Relaxed structures: NaBi2NbO6

Films of NaBi2NbO6 with (010) faces were cut to different thicknesses. Each has the bulk's composition, and bare surfaces. Indices refer to the conventional cell of the ordered crystal (P21/c). The in-plane lattice was held at the bulk's, and all atoms relaxed.

NaBi2NbO6 (P21/c), relaxed in PBEsol:
{"group": "P2_1/c", "cell": {"a": 5.589, "b": 6.034, "c": 9.642, "beta": 123.35}, "sites": [["Bi", "4e", 0.2332, 0.546, 0.2458], ["Na", "2a", 0, 0, 0], ["Nb", "2d", 0.5, 0, 0.5], ["O", "4e", 0.1432, 0.6566, 0.9451], ["O", "4e", 0.2874, 0.214, 0.9269], ["O", "4e", 0.411, 0.5599, 0.7717]]}

NaBi2NbO6 (P21/c), relaxed in r2SCAN:
{"group": "P2_1/c", "cell": {"a": 5.6, "b": 6.078, "c": 9.679, "beta": 123.29}, "sites": [["Bi", "4e", 0.235, 0.5412, 0.2475], ["Na", "2a", 0, 0, 0], ["Nb", "2d", 0.5, 0, 0.5], ["O", "4e", 0.141, 0.654, 0.9436], ["O", "4e", 0.2924, 0.2135, 0.9282], ["O", "4e", 0.4133, 0.5581, 0.7725]]}

NaBi2NbO6 (P21/c), relaxed in r2SCAN+D3(BJ)-ATM:
{"group": "P2_1/c", "cell": {"a": 5.582, "b": 6.054, "c": 9.632, "beta": 123.32}, "sites": [["Bi", "4e", 0.2353, 0.5434, 0.2479], ["Na", "2a", 0, 0, 0], ["Nb", "2d", 0.5, 0, 0.5], ["O", "4e", 0.1408, 0.6549, 0.9439], ["O", "4e", 0.2922, 0.2124, 0.9297], ["O", "4e", 0.4106, 0.5565, 0.771]]}

The (010) surface of NaBi2NbO6 (P21/c), 6.0 Å film, relaxed in HSE06:
20
Lattice="5.5968 -0.0007 0 -0.2902 8.1083 0 0 0 18.5993" pbc="T T F"
O 0.899 4.524 6.571
O 4.904 2.192 7.171
O 2.1 0.166 7.412
Bi 2.368 6.222 7.537
Bi 2.804 2.101 7.751
Nb -0.082 3.843 7.911
Na -0.005 0.249 8.248
O 3.784 4.441 8.25
O 0.739 5.721 8.896
O 0.917 2.972 9.312
O 3.57 7.026 9.287
O 3.683 1.666 9.703
O 1.131 0.387 10.349
Na 2.648 4.303 10.351
Nb 2.571 7.897 10.689
Bi -0.14 6.156 10.848
Bi 5.311 2.167 11.062
O 4.753 4.22 11.187
O 1.961 6.246 11.428
O 3.843 0.469 12.028

The (010) surface of NaBi2NbO6 (P21/c), 6.0 Å film, relaxed in PBEsol:
20
Lattice="5.5892 0 0 -0.2887 8.0544 0 0 0 18.5993" pbc="T T F"
O 0.945 4.482 6.565
O 4.912 2.181 7.162
O 2.07 0.169 7.388
Bi 2.363 6.164 7.515
Bi 2.78 2.116 7.746
Nb -0.072 3.822 7.922
Na 5.571 0.237 8.235
O 3.765 4.41 8.262
O 0.715 5.689 8.881
O 0.948 2.948 9.307
O 3.598 6.975 9.292
O 3.654 1.662 9.718
O 1.115 0.383 10.337
Na 2.632 4.264 10.364
Nb 2.578 7.849 10.677
Bi -0.159 6.143 10.854
Bi 5.302 2.136 11.084
O 4.72 4.196 11.211
O 1.973 6.208 11.438
O 3.884 0.455 12.034

The (010) surface of NaBi2NbO6 (P21/c), 6.0 Å film, relaxed in r2SCAN:
20
Lattice="5.5986 0.0011 0 -0.2877 8.092 0 0 0 18.5993" pbc="T T F"
O 0.904 4.539 6.567
O 4.924 2.19 7.157
O 2.075 0.161 7.449
Bi 2.377 6.201 7.521
Bi 2.792 2.108 7.74
Nb -0.079 3.836 7.919
Na 5.574 0.256 8.263
O 3.77 4.425 8.26
O 0.752 5.706 8.909
O 0.952 2.95 9.303
O 3.607 6.997 9.297
O 3.695 1.66 9.69
O 1.115 0.378 10.339
Na 2.631 4.301 10.336
Nb 2.577 7.883 10.681
Bi -0.151 6.154 10.859
Bi 5.32 2.155 11.079
O 4.731 4.208 11.151
O 1.981 6.236 11.443
O 3.848 0.493 12.032

The (010) surface of NaBi2NbO6 (P21/c), 6.0 Å film, relaxed in r2SCAN+D3(BJ)-ATM:
20
Lattice="5.5772 0.0006 0 -0.2873 8.0555 0 0 0 18.5993" pbc="T T F"
O 0.895 4.535 6.566
O 4.912 2.179 7.152
O 2.057 0.157 7.452
Bi 2.373 6.17 7.514
Bi 2.778 2.101 7.738
Nb -0.076 3.821 7.923
Na 5.545 0.253 8.267
O 3.751 4.398 8.27
O 0.755 5.678 8.916
O 0.957 2.932 9.301
O 3.602 6.96 9.299
O 3.687 1.65 9.684
O 1.106 0.37 10.329
Na 2.613 4.281 10.333
Nb 2.569 7.849 10.676
Bi -0.154 6.129 10.861
Bi 5.305 2.143 11.086
O 4.702 4.185 11.148
O 1.98 6.207 11.447
O 3.828 0.507 12.033

The (010) surface of NaBi2NbO6 (P21/c), 9.1 Å film, relaxed in HSE06:
30
Lattice="5.5968 -0.0007 0 -0.2902 8.1083 0 0 0 21.6163" pbc="T T F"
O 1.396 4.149 6.648
O 2.593 0.22 7.061
O 5.045 2.191 7.39
Bi 2.616 6.201 7.43
Na 0.338 0.138 7.564
Bi 2.988 2.104 7.855
Nb 0.154 3.912 7.962
O 0.665 6.025 8.27
O 4.002 4.535 8.414
O 3.354 7.015 9.367
O 0.958 3.445 9.536
O 1.036 0.178 9.906
O 3.493 1.651 9.972
Bi 5.312 6.318 10.339
Nb 2.798 0 10.808
Na 2.653 4.054 10.808
Bi -0.005 1.79 11.277
O 1.813 6.456 11.645
O 4.27 7.929 11.711
O 4.349 4.662 12.08
O 1.953 1.092 12.249
O 1.305 3.573 13.202
O 4.641 2.082 13.346
Nb 5.152 4.196 13.654
Bi 2.319 6.004 13.761
Na 4.969 7.969 14.053
Bi 2.691 1.906 14.186
O 0.261 5.916 14.226
O 2.713 7.888 14.555
O 3.91 3.958 14.968

The (010) surface of NaBi2NbO6 (P21/c), 9.1 Å film, relaxed in PBEsol:
30
Lattice="5.5892 0 0 -0.2887 8.0544 0 0 0 21.6163" pbc="T T F"
O 1.582 3.876 6.845
O 2.429 0.302 6.924
O 4.914 2.277 7.347
Bi 2.621 6.268 7.398
Na 0.209 0.188 7.562
Bi 2.852 2.118 7.942
Nb 0.112 3.904 8.022
O 0.635 5.984 8.128
O 3.976 4.619 8.535
O 3.411 7.255 9.202
O 0.841 3.381 9.617
O 1.048 0.279 9.865
O 3.481 1.781 10.271
Bi 5.314 6.282 10.304
Nb 2.795 0 10.808
Na 2.65 4.027 10.808
Bi -0.013 1.772 11.313
O 1.819 6.273 11.345
O 4.253 7.775 11.752
O 4.46 4.674 12
O 1.89 0.799 12.414
O 1.325 3.435 13.081
O 4.666 2.071 13.488
Nb 5.189 4.15 13.595
Bi 2.448 5.937 13.675
Na 5.092 7.866 14.054
Bi 2.679 1.786 14.218
O 0.387 5.777 14.269
O 2.872 7.752 14.692
O 3.719 4.178 14.771

The (010) surface of NaBi2NbO6 (P21/c), 9.1 Å film, relaxed in r2SCAN:
30
Lattice="5.5986 0.0011 0 -0.2877 8.092 0 0 0 21.6163" pbc="T T F"
O 1.536 3.886 6.808
O 2.405 0.32 6.932
O 4.904 2.263 7.39
Bi 2.624 6.329 7.385
Na 0.197 0.18 7.597
Bi 2.839 2.127 7.929
Nb 0.098 3.923 8.005
O 0.667 6.02 8.147
O 3.973 4.659 8.489
O 3.42 7.307 9.185
O 0.827 3.439 9.612
O 1.043 0.272 9.875
O 3.476 1.789 10.284
Bi 5.341 6.312 10.303
Nb 2.799 0.001 10.808
Na 2.655 4.047 10.808
Bi -0.031 1.781 11.313
O 1.835 6.304 11.332
O 4.268 7.821 11.741
O 4.483 4.654 12.004
O 1.891 0.786 12.431
O 1.338 3.434 13.127
O 4.643 2.073 13.469
Nb 5.213 4.17 13.611
Bi 2.472 5.966 13.688
Na 5.114 7.913 14.02
Bi 2.687 1.764 14.231
O 0.406 5.83 14.227
O 2.906 7.773 14.684
O 3.775 4.207 14.808

The (010) surface of NaBi2NbO6 (P21/c), 12.1 Å film, relaxed in HSE06:
40
Lattice="5.5968 -0.0007 0 -0.2902 8.1083 0 0 0 24.6332" pbc="T T F"
O 2.275 0.319 6.799
O 1.554 3.689 6.78
O 4.735 2.351 7.198
Bi 2.57 6.419 7.314
Na 0.084 0.25 7.457
Bi 2.731 2.09 7.856
Nb 0.036 3.912 7.894
O 0.615 5.975 7.997
O 3.961 4.713 8.516
O 3.488 7.416 8.995
O 0.722 3.336 9.439
O 0.999 0.159 9.784
Bi 5.072 6.345 10.057
O 3.348 1.765 10.425
Na 2.591 3.959 10.663
Nb 2.29 8.104 10.914
O 2.031 6.195 11.16
Bi 5.348 1.701 11.291
O 4.203 7.832 11.66
O 4.414 4.549 12.171
O 1.761 0.495 12.462
O 1.55 3.778 12.973
Bi 2.405 5.755 13.343
O 4.974 2.14 13.473
Nb 5.234 4.05 13.719
Na 5.244 8.013 13.97
O 0.405 5.819 14.208
Bi 2.418 2.291 14.576
O 3.652 4.213 14.849
O 3.375 7.39 15.194
O 0.834 3.362 15.638
O 1.307 0.659 16.117
O 3.559 1.92 16.636
Nb 2.689 7.966 16.739
Bi -0.212 6.144 16.777
Na 2.737 4.304 17.176
Bi -0.084 2.365 17.319
O 1.792 6.405 17.435
O 4.929 4.373 17.834
O 4.207 7.743 17.853

The (010) surface of NaBi2NbO6 (P21/c), 12.1 Å film, relaxed in PBEsol:
40
Lattice="5.5892 0 0 -0.2887 8.0544 0 0 0 24.6332" pbc="T T F"
O 2.281 0.268 6.841
O 1.554 3.759 6.86
O 4.763 2.308 7.262
Bi 2.558 6.302 7.401
Na 0.076 0.19 7.508
Bi 2.735 2.037 7.934
Nb 0.037 3.869 7.979
O 0.551 5.939 8.066
O 3.935 4.639 8.646
O 3.446 7.362 9.085
O 0.757 3.277 9.536
O 0.981 0.243 9.811
Bi 5.09 6.263 10.167
O 3.382 1.772 10.332
Na 2.621 3.96 10.692
Nb 2.606 0.001 10.912
O 1.923 6.175 11.144
Bi 5.396 1.719 11.247
O 4.174 7.775 11.723
O 4.428 4.633 12.16
O 1.778 0.605 12.473
O 1.524 3.748 12.91
Bi 2.457 5.746 13.386
O 4.862 2.148 13.489
Nb 5.256 4.028 13.721
Na 5.272 7.987 13.941
O 0.443 5.799 14.301
Bi 2.44 2.236 14.466
O 3.631 4.27 14.822
O 3.407 7.304 15.097
O 0.796 3.335 15.548
O 1.285 0.611 15.987
O 3.49 1.912 16.567
Bi -0.204 6.064 16.699
Nb 2.687 7.897 16.654
Na 2.727 4.217 17.125
Bi 5.497 2.275 17.232
O 1.824 6.335 17.371
O 4.931 4.295 17.792
O 4.204 7.786 17.773

The (010) surface of NaBi2NbO6 (P21/c), 12.1 Å film, relaxed in r2SCAN:
40
Lattice="5.5986 0.0011 0 -0.2877 8.092 0 0 0 24.6332" pbc="T T F"
O 2.263 0.296 6.803
O 1.556 3.708 6.814
O 4.746 2.322 7.239
Bi 2.571 6.377 7.334
Na 0.074 0.211 7.492
Bi 2.725 2.052 7.896
Nb 0.033 3.894 7.93
O 0.591 5.97 8.017
O 3.944 4.692 8.581
O 3.491 7.419 9.009
O 0.735 3.329 9.492
O 0.996 0.207 9.789
Bi 5.075 6.317 10.096
O 3.365 1.784 10.404
Na 2.611 3.968 10.671
Nb 2.593 0.002 10.919
O 2.019 6.186 11.13
Bi 5.375 1.723 11.273
O 4.208 7.823 11.688
O 4.426 4.56 12.147
O 1.77 0.514 12.487
O 1.552 3.776 12.946
Bi 2.432 5.768 13.36
O 4.963 2.141 13.503
Nb 5.248 4.048 13.714
Na 5.266 8.014 13.963
O 0.421 5.829 14.23
Bi 2.42 2.27 14.537
O 3.651 4.253 14.844
O 3.391 7.376 15.141
O 0.836 3.373 15.624
O 1.289 0.645 16.052
O 3.534 1.925 16.617
Bi 5.381 6.098 16.738
Nb 2.688 7.941 16.703
Na 2.729 4.258 17.142
Bi 5.514 2.332 17.299
O 1.803 6.367 17.394
O 4.918 4.342 17.83
O 4.211 7.755 17.82

The (010) surface of NaBi2NbO6 (P21/c), 12.1 Å film, relaxed in r2SCAN+D3(BJ)-ATM:
40
Lattice="5.5772 0.0006 0 -0.2873 8.0555 0 0 0 24.6332" pbc="T T F"
O 2.249 0.288 6.81
O 1.552 3.698 6.833
O 4.73 2.303 7.257
Bi 2.563 6.339 7.352
Na 0.067 0.197 7.514
Bi 2.71 2.033 7.915
Nb 0.028 3.877 7.95
O 0.579 5.946 8.03
O 3.917 4.661 8.609
O 3.473 7.39 9.028
O 0.733 3.318 9.514
O 0.991 0.221 9.798
Bi 5.065 6.28 10.125
O 3.36 1.785 10.412
Na 2.607 3.954 10.675
Nb 2.592 0.004 10.919
O 1.993 6.155 11.122
Bi 5.367 1.728 11.279
O 4.194 7.781 11.702
O 4.416 4.544 12.139
O 1.771 0.516 12.494
O 1.549 3.753 12.932
Bi 2.435 5.756 13.354
O 4.925 2.128 13.511
Nb 5.237 4.032 13.714
Na 5.252 7.982 13.958
O 0.428 5.813 14.221
Bi 2.42 2.252 14.508
O 3.636 4.249 14.835
O 3.378 7.346 15.119
O 0.828 3.362 15.605
O 1.272 0.633 16.024
O 3.511 1.919 16.603
Bi 5.355 6.061 16.718
Nb 2.673 7.905 16.683
Na 2.712 4.225 17.119
Bi -0.082 2.311 17.282
O 1.797 6.331 17.376
O 4.894 4.316 17.823
O 4.197 7.727 17.8
